Relaxed structures: CoNiAl2

In CoNiAl2, one Ni atom in 8 was replaced by Zn or Pd. All runs used one cell of 32 atoms, in which the atoms and the lattice relaxed.

CoNiAl2 (P2/m), spin-polarized, relaxed in PBEsol (VASP):
{"group": "P2/m", "cell": {"a": 4.158, "b": 2.69, "c": 4.66, "beta": 112.07}, "sites": [["Al", "1a", 0, 0, 0], ["Al", "1f", 0, 0.5, 0.5], ["Co", "1e", 0.5, 0.5, 0], ["Ni", "1g", 0.5, 0, 0.5]]}

Zn substituting for Ni in CoNiAl2 (P2/m), 1 in 8, spin-polarized, relaxed in PBEsol (VASP):
{"group": "C2/m", "cell": {"a": 9.947, "b": 10.798, "c": 7.311, "beta": 96.59}, "sites": [["Al", "2c", 0, 0, 0.5], ["Al", "2d", 0, 0.5, 0.5], ["Al", "4e", 0.25, 0.25, 0], ["Al", "4h", 0, 0.2499, 0.5], ["Al", "4i", 0.2425, 0, 0.9974], ["Al", "8j", 0.1249, 0.125, 0.2499], ["Al", "8j", 0.1306, 0.3724, 0.2581], ["Co", "8j", 0.1232, 0.1259, 0.75], ["Co", "8j", 0.124, 0.3759, 0.7517], ["Ni", "2a", 0, 0, 0], ["Ni", "4f", 0.25, 0.25, 0.5], ["Ni", "4g", 0, 0.252, 0], ["Ni", "4i", 0.2494, 0, 0.4973], ["Zn", "2b", 0, 0.5, 0]]}

Pd substituting for Ni in CoNiAl2 (P2/m), 1 in 8, spin-polarized, relaxed in PBEsol (VASP):
{"group": "C2/m", "cell": {"a": 9.928, "b": 10.804, "c": 7.355, "beta": 97.11}, "sites": [["Al", "2c", 0, 0, 0.5], ["Al", "2d", 0, 0.5, 0.5], ["Al", "4e", 0.25, 0.25, 0], ["Al", "4h", 0, 0.2487, 0.5], ["Al", "4i", 0.2456, 0, 0.0007], ["Al", "8j", 0.1243, 0.1244, 0.2511], ["Al", "8j", 0.127, 0.3725, 0.2548], ["Co", "8j", 0.1251, 0.1249, 0.7497], ["Co", "8j", 0.1272, 0.3727, 0.7457], ["Ni", "2a", 0, 0, 0], ["Ni", "4f", 0.25, 0.25, 0.5], ["Ni", "4g", 0, 0.2461, 0], ["Ni", "4i", 0.2497, 0, 0.5002], ["Pd", "2b", 0, 0.5, 0]]}
